Be2Cd2S3Te (R3m)

Be2Cd2S3Te was modelled from Mg2Cd2S3Te (R3m; itself made from CdS by substitution) by replacing Mg by Be.

Structure relaxed by r2SCAN in our DFT code. Also run on that structure: the hybrid HSE06 (VASP). Relaxed separately: PBEsol (our DFT code) and the machine-learned potential PET-OMat-S.

Computing times, on virtual CPUs of a shared AMD EPYC server
Method | k-points | One run
r2SCAN (our DFT code) | 6×6×6 | 47 s on 1 CPU
PBEsol (our DFT code) | 6×6×6 | 27 s on 1 CPU
revTPSS (VASP) | 6×6×6 | not given
HSE06 (VASP) | 4×4×4 | not given
HISS (our DFT code) | 4×4×4 | 55 s on 2 CPUs
PET-OMat-S | n/a | under 1 s on 1 CPU
One run is the wall time to compute the 8-atom cell from scratch, at fixed geometry with those k-points, plus any analysis of its bands, orbitals and charges, which differs between methods. Semilocal runs correct the energies, forces and stresses of HISS (our DFT code) for a coarse k-mesh, and a single run's time leaves them out.

Spin-orbit coupling is left out of the properties listed below, though the crystal holds Te. The formation energy's elemental references include the S8 molecule.

The crystal is trigonal (R3m). Its primitive cell in extended XYZ format, in Å:
8
Lattice="1.9659 -3.4051 0 1.9659 3.4051 0 -1.9659 -1.135 13.0795" pbc="T T T"
Be 0 -2.27 6.561
Be 0 0 9.858
S 0 0 2.392
S 1.966 -1.135 5.982
S 0 0 11.927
Cd 1.966 -1.135 12.966
Cd 1.966 -1.135 3.454
Te 0 -2.27 8.988

Cd has 4 S at 2.50 to 2.53 Å.

At 0 K, r2SCAN finds no imaginary vibration at the zone centre.

Property | r2SCAN | HSE06 | PBEsol | PET-OMat-S
Band gap (eV) | 1.48 | 1.95 | 1.06 | n/a
Formation energy (eV/atom) | −0.729 | n/a | −0.585 | −0.577
Volume per atom (Å³) | 21.89 | n/a | 21.31 | 22.27
Bulk modulus (GPa) | n/a | n/a | 65 | 58
Harmonic-mean electron mass (m_e) | 0.233 | n/a | 0.198 | n/a
Harmonic-mean hole mass (m_e) | 0.39 | n/a | 0.36 | n/a
Shear modulus (GPa) | n/a | n/a | 25 | 22
Debye temperature from elasticity (K) | n/a | n/a | 282 | 268
Highest TO phonon at Γ (cm⁻¹) | 600 | n/a | 605 | 589

In r2SCAN the gap is direct; the valence edge is mainly Te p; the conduction edge is mainly Cd s and S s.